Relaxed structures: Hf2ZrSe6

In Hf2ZrSe6, one Se atom in 24 (site 1 of 3) was replaced by P or I. All runs used one cell of 36 atoms, in which the atoms and the lattice relaxed.

P substituting for Se (site 1 of 3) in Hf2ZrSe6 (P-3m1), 1 in 24, spin-polarized, relaxed in PBE+D3(BJ) (GPAW):
{"group": "P3m1", "cell": {"a": 7.446, "c": 17.968}, "sites": [["Hf", "1b", "1/3", "2/3", 0.3319], ["Hf", "1b", "1/3", "2/3", 0.6662], ["Hf", "3d", 0.3252, 0.1626, 0.33], ["Hf", "3d", 0.3334, 0.1667, 0.6666], ["P", "1a", 0, 0, 0.2493], ["Se", "1a", 0, 0, 0.5787], ["Se", "1a", 0, 0, 0.912], ["Se", "1c", "2/3", "1/3", 0.0897], ["Se", "1c", "2/3", "1/3", 0.4178], ["Se", "1c", "2/3", "1/3", 0.7549], ["Se", "3d", 0.0017, 0.5009, 0.2437], ["Se", "3d", 0.0019, 0.5009, 0.9128], ["Se", "3d", 0.1651, 0.3303, 0.0909], ["Se", "3d", 0.1669, 0.3338, 0.7547], ["Se", "3d", 0.1676, 0.3353, 0.4205], ["Se", "3d", 0.5003, 0.0005, 0.5784], ["Zr", "1b", "1/3", "2/3", 0.0032], ["Zr", "3d", 0.3333, 0.1666, 0.0012]]}

I substituting for Se (site 1 of 3) in Hf2ZrSe6 (P-3m1), 1 in 24, relaxed in PBE+D3(BJ) (GPAW):
{"group": "P3m1", "cell": {"a": 7.459, "c": 18.353}, "sites": [["Hf", "1b", "1/3", "2/3", 0.3355], ["Hf", "1b", "1/3", "2/3", 0.6677], ["Hf", "3d", 0.3332, 0.1666, 0.6674], ["Hf", "3d", 0.3453, 0.1726, 0.3388], ["I", "1a", 0, 0, 0.2344], ["Se", "1a", 0, 0, 0.581], ["Se", "1a", 0, 0, 0.9108], ["Se", "1c", "2/3", "1/3", 0.0853], ["Se", "1c", "2/3", "1/3", 0.427], ["Se", "1c", "2/3", "1/3", 0.7533], ["Se", "3d", 0.0004, 0.5002, 0.581], ["Se", "3d", 0.1653, 0.3306, 0.4216], ["Se", "3d", 0.1666, 0.3332, 0.7535], ["Se", "3d", 0.1684, 0.3369, 0.0841], ["Se", "3d", 0.5009, 0.0019, 0.9098], ["Se", "3d", 0.5012, 0.0024, 0.2495], ["Zr", "1b", "1/3", "2/3", 0.9949], ["Zr", "3d", 0.3336, 0.1668, 0.9976]]}
